Relaxed structures: CoPt

In CoPt, every Co atom was replaced by Fe or Ni. Each began in the structure of CoPt, and the atoms and the lattice relaxed within its symmetry.

CoPt (P4/mmm), spin-polarized, relaxed in PBE (VASP):
{"group": "P4/mmm", "cell": {"a": 2.69, "c": 3.727}, "sites": [["Co", "1a", 0, 0, 0], ["Pt", "1d", 0.5, 0.5, 0.5]]}
